Relaxed structures: FeCoRuGe

The Ru and Co atoms of FeCoRuGe were arranged in different patterns on the sites that they share. All patterns used one cell of 12 atoms with 6 of these sites, and the atoms and the lattice relaxed.

FeCoRuGe (P3m1), P3m1 order with 33% unlike pairs, spin-polarized, relaxed in r2SCAN:
{"group": "P3m1", "cell": {"a": 4.131, "c": 10.139}, "sites": [["Co", "1a", 0, 0, 0.2458], ["Co", "1b", "1/3", "2/3", 0.0824], ["Co", "1c", "2/3", "1/3", 0.922], ["Fe", "1a", 0, 0, 0.0069], ["Fe", "1b", "1/3", "2/3", 0.3215], ["Fe", "1c", "2/3", "1/3", 0.6717], ["Ge", "1a", 0, 0, 0.4961], ["Ge", "1b", "1/3", "2/3", 0.8394], ["Ge", "1c", "2/3", "1/3", 0.1634], ["Ru", "1a", 0, 0, 0.7564], ["Ru", "1b", "1/3", "2/3", 0.5826], ["Ru", "1c", "2/3", "1/3", 0.4116]]}

FeCoRuGe (P3m1), P3m1 order with 33% unlike pairs, spin-polarized, relaxed in PBEsol:
{"group": "P3m1", "cell": {"a": 4.104, "c": 10.05}, "sites": [["Co", "1a", 0, 0, 0.7548], ["Co", "1b", "1/3", "2/3", 0.9169], ["Co", "1c", "2/3", "1/3", 0.0778], ["Fe", "1a", 0, 0, 0.9932], ["Fe", "1b", "1/3", "2/3", 0.6791], ["Fe", "1c", "2/3", "1/3", 0.3273], ["Ge", "1a", 0, 0, 0.5046], ["Ge", "1b", "1/3", "2/3", 0.1582], ["Ge", "1c", "2/3", "1/3", 0.8376], ["Ru", "1a", 0, 0, 0.2441], ["Ru", "1b", "1/3", "2/3", 0.4175], ["Ru", "1c", "2/3", "1/3", 0.5887]]}

FeCoRuGe (R3m), spin-polarized, relaxed in r2SCAN:
{"group": "R3m", "cell": {"a": 4.136, "c": 10.142}, "sites": [["Co", "3a", 0, 0, 0.2568], ["Fe", "3a", 0, 0, 0.0068], ["Ge", "3a", 0, 0, 0.507], ["Ru", "3a", 0, 0, 0.7567]]}

FeCoRuGe (R3m), spin-polarized, relaxed in PBEsol:
{"group": "R3m", "cell": {"a": 4.102, "c": 10.043}, "sites": [["Co", "3a", 0, 0, 0.2568], ["Fe", "3a", 0, 0, 0.0068], ["Ge", "3a", 0, 0, 0.5068], ["Ru", "3a", 0, 0, 0.7568]]}

FeCoRuGe (P3m1), P3m1 order with 67% unlike pairs, spin-polarized, relaxed in r2SCAN:
{"group": "P3m1", "cell": {"a": 4.136, "c": 10.128}, "sites": [["Co", "1a", 0, 0, 0.256], ["Co", "1b", "1/3", "2/3", 0.0934], ["Co", "1b", "1/3", "2/3", 0.5877], ["Fe", "1a", 0, 0, 0.0175], ["Fe", "1b", "1/3", "2/3", 0.3339], ["Fe", "1c", "2/3", "1/3", 0.6691], ["Ge", "1a", 0, 0, 0.506], ["Ge", "1b", "1/3", "2/3", 0.8408], ["Ge", "1c", "2/3", "1/3", 0.1739], ["Ru", "1a", 0, 0, 0.7544], ["Ru", "1c", "2/3", "1/3", 0.4221], ["Ru", "1c", "2/3", "1/3", 0.927]]}

FeCoRuGe (P3m1), P3m1 order with 67% unlike pairs, spin-polarized, relaxed in PBEsol:
{"group": "P3m1", "cell": {"a": 4.103, "c": 10.049}, "sites": [["Co", "1a", 0, 0, 0.2564], ["Co", "1b", "1/3", "2/3", 0.0937], ["Co", "1b", "1/3", "2/3", 0.5868], ["Fe", "1a", 0, 0, 0.0188], ["Fe", "1b", "1/3", "2/3", 0.3334], ["Fe", "1c", "2/3", "1/3", 0.6683], ["Ge", "1a", 0, 0, 0.5066], ["Ge", "1b", "1/3", "2/3", 0.8404], ["Ge", "1c", "2/3", "1/3", 0.1734], ["Ru", "1a", 0, 0, 0.7556], ["Ru", "1c", "2/3", "1/3", 0.4209], ["Ru", "1c", "2/3", "1/3", 0.9273]]}
